Relaxed structures: Hf2TiGeO8

One point defect at a time was put into Hf2TiGeO8: O vacancy (site 1 of 8); O vacancy (site 3 of 8); Hf vacancy (site 1 of 2). The perfect cell has 36 atoms. Its lattice was held, and the atoms relaxed.

Hf2TiGeO8 (Cm), relaxed in PBE (Quantum ESPRESSO):
{"group": "Cm", "cell": {"a": 10.957, "b": 3.924, "c": 7.662, "beta": 110.53}, "sites": [["Ge", "2a", 0.2525, 0, 0.3799], ["Hf", "2a", 0.0033, 0, 0.0047], ["Hf", "2a", 0.2511, 0, 0.8697], ["O", "2a", 0.0474, 0, 0.7619], ["O", "2a", 0.0486, 0, 0.2869], ["O", "2a", 0.2072, 0, 0.5909], ["O", "2a", 0.2091, 0, 0.119], ["O", "2a", 0.297, 0.5, 0.3982], ["O", "2a", 0.2984, 0.5, 0.9082], ["O", "2a", 0.4389, 0, 0.4697], ["O", "2a", 0.4568, 0, 0.9693], ["Ti", "2a", 0.4897, 0.5, 0.4914]]}

A neutral O vacancy (site 1 of 8) in Hf2TiGeO8 (Cm), 36-atom cell, relaxed in PBE (Quantum ESPRESSO):
35
Lattice="2.8092 0 -7.1285 5.4777 -5.8854 0.0935 -5.4777 -5.8854 -0.0935" pbc="T T T"
Hf -2.657 -5.885 -7.192
Hf 2.838 -7.792 -7.093
Hf 2.838 -3.978 -7.093
O -0.719 -5.885 -6.346
O 4.772 -7.814 -6.247
O 4.772 -3.957 -6.247
O -2.94 -5.885 -5.176
O 2.536 -7.742 -5.084
O 2.536 -4.028 -5.084
Ge -0.991 -5.885 -4.476
Ge 4.512 -7.835 -4.369
Ge 4.512 -3.936 -4.369
O -0.539 -7.851 -4.347
O -0.539 -3.92 -4.347
O 4.943 -5.885 -4.208
O 0.828 -9.803 -3.789
O 0.786 -5.885 -3.785
O 0.828 -1.968 -3.789
Ti 1.305 -7.826 -3.632
Ti 1.305 -3.945 -3.632
Ti 6.804 -5.885 -3.522
O -2.083 -5.885 -2.973
O 3.419 -7.896 -2.875
O 3.419 -3.875 -2.875
O -4.313 -5.885 -1.779
O 1.184 -7.773 -1.674
O 1.184 -3.998 -1.674
Hf -2.377 -5.885 -0.972
Hf 3.136 -7.862 -0.881
Hf 3.136 -3.909 -0.881
O -1.918 -7.811 -0.698
O 3.55 -5.885 -0.655
O -1.918 -3.959 -0.698
O -0.389 -9.776 -0.19
O -0.389 -1.994 -0.19

A neutral O vacancy (site 3 of 8) in Hf2TiGeO8 (Cm), 36-atom cell, relaxed in PBE (Quantum ESPRESSO):
35
Lattice="2.8092 0 -7.1285 5.4777 -5.8854 0.0935 -5.4777 -5.8854 -0.0935" pbc="T T T"
Hf -2.654 -5.885 -7.079
O 4.87 -7.854 -6.317
O -0.735 -5.885 -6.254
O 4.87 -3.917 -6.317
O -3.213 -5.885 -5.197
O 2.649 -7.977 -5.149
O 2.649 -3.794 -5.149
O -0.359 -7.887 -4.415
Ge 4.563 -7.927 -4.442
O -0.359 -3.884 -4.415
Ge 4.563 -3.843 -4.442
O 4.822 -5.885 -4.277
Ge -0.882 -5.885 -4.184
O 0.824 -9.838 -3.76
O 1.102 -5.885 -3.828
O 0.824 -1.933 -3.76
Ti 1.427 -7.848 -3.697
Ti 1.427 -3.923 -3.697
Ti 6.581 -5.885 -3.595
O 3.479 -7.934 -2.944
O 3.479 -3.836 -2.944
O -4.038 -5.885 -1.856
O 1.266 -7.811 -1.74
O 1.266 -3.96 -1.74
Hf 3.206 -7.852 -0.963
Hf 3.206 -3.919 -0.963
O -1.84 -7.814 -0.849
O -1.84 -3.957 -0.849
Hf -2.398 -5.885 -0.707
O 3.627 -5.885 -0.749
O -0.306 -9.818 -0.284
O -0.306 -1.952 -0.284
O -0.368 -5.885 -0.092
Hf 0.124 -7.849 -0.043
Hf 0.124 -3.922 -0.043

A neutral Hf vacancy (site 1 of 2) in Hf2TiGeO8 (Cm), 36-atom cell, spin-polarized, relaxed in PBE (Quantum ESPRESSO):
35
Lattice="2.8092 0 -7.1285 5.4777 -5.8854 0.0935 -5.4777 -5.8854 -0.0935" pbc="T T T"
O 4.744 -7.864 -6.278
O 4.744 -3.907 -6.278
O -0.544 -5.885 -6.14
O 2.552 -7.953 -5.118
O 2.552 -3.818 -5.118
O -2.764 -5.885 -4.661
Ge 4.421 -7.911 -4.431
O -0.563 -7.805 -4.356
Ge -0.928 -5.885 -4.385
O -0.563 -3.965 -4.356
Ge 4.421 -3.86 -4.431
O 4.739 -5.885 -4.325
O 0.716 -9.778 -3.87
O 0.716 -1.993 -3.87
O 0.951 -5.885 -3.813
Ti 1.34 -7.872 -3.635
Ti 6.604 -5.885 -3.603
Ti 1.34 -3.899 -3.635
O 3.377 -7.876 -2.901
O 3.377 -3.895 -2.901
O -1.477 -5.885 -2.636
O -4.135 -5.885 -2.046
O 1.199 -7.816 -1.747
O 1.199 -3.955 -1.747
Hf 3.212 -7.807 -0.862
Hf 3.212 -3.963 -0.862
Hf -2.539 -5.885 -0.84
O -2.057 -7.844 -0.553
O -2.057 -3.927 -0.553
O -0.343 -9.778 -0.483
O -0.343 -1.992 -0.483
O 3.316 -5.885 -0.352
O -0.423 -5.885 -0.25
Hf 0.006 -7.872 -0.048
Hf 0.006 -3.899 -0.048
